Relaxed structures: ZrTaTi2Si4

A uniaxial stress strained ZrTaTi2Si4 along [100]. Positive strain is tensile. Indices refer to the conventional cell of the ordered crystal (Cmmm). The atoms and the rest of the lattice relaxed, so that the only stress is the imposed one.

ZrTaTi2Si4 (Cmmm), -1% uniaxial strain along [100], relaxed in PBEsol (VASP):
{"group": "Cmmm", "cell": {"a": 7.272, "b": 8.93, "c": 3.778}, "sites": [["Si", "4h", 0.2423, 0.5, 0.5], ["Si", "4j", 0, 0.2633, 0.5], ["Ta", "2b", 0, 0.5, 0], ["Ti", "4e", 0.25, 0.25, 0], ["Zr", "2a", 0, 0, 0]]}

ZrTaTi2Si4 (Cmmm), -0.5% uniaxial strain along [100], relaxed in PBEsol (VASP):
{"group": "Cmmm", "cell": {"a": 7.309, "b": 8.932, "c": 3.766}, "sites": [["Si", "4h", 0.2421, 0.5, 0.5], ["Si", "4j", 0, 0.2637, 0.5], ["Ta", "2b", 0, 0.5, 0], ["Ti", "4e", 0.25, 0.25, 0], ["Zr", "2a", 0, 0, 0]]}

ZrTaTi2Si4 (Cmmm), +0.5% uniaxial strain along [100], relaxed in PBEsol (VASP):
{"group": "Cmmm", "cell": {"a": 7.382, "b": 8.928, "c": 3.744}, "sites": [["Si", "4h", 0.2418, 0.5, 0.5], ["Si", "4j", 0, 0.2643, 0.5], ["Ta", "2b", 0, 0.5, 0], ["Ti", "4e", 0.25, 0.25, 0], ["Zr", "2a", 0, 0, 0]]}

ZrTaTi2Si4 (Cmmm), +1% uniaxial strain along [100], relaxed in PBEsol (VASP):
{"group": "Cmmm", "cell": {"a": 7.419, "b": 8.922, "c": 3.734}, "sites": [["Si", "4h", 0.2416, 0.5, 0.5], ["Si", "4j", 0, 0.2646, 0.5], ["Ta", "2b", 0, 0.5, 0], ["Ti", "4e", 0.25, 0.25, 0], ["Zr", "2a", 0, 0, 0]]}

ZrTaTi2Si4 (Cmmm), +1% uniaxial strain along [100], other dimensions held, relaxed in PBEsol (VASP):
{"group": "Cmmm", "cell": {"a": 7.419, "b": 8.93, "c": 3.754}, "sites": [["Si", "4h", 0.2416, 0.5, 0.5], ["Si", "4j", 0, 0.2646, 0.5], ["Ta", "2b", 0, 0.5, 0], ["Ti", "4e", 0.25, 0.25, 0], ["Zr", "2a", 0, 0, 0]]}
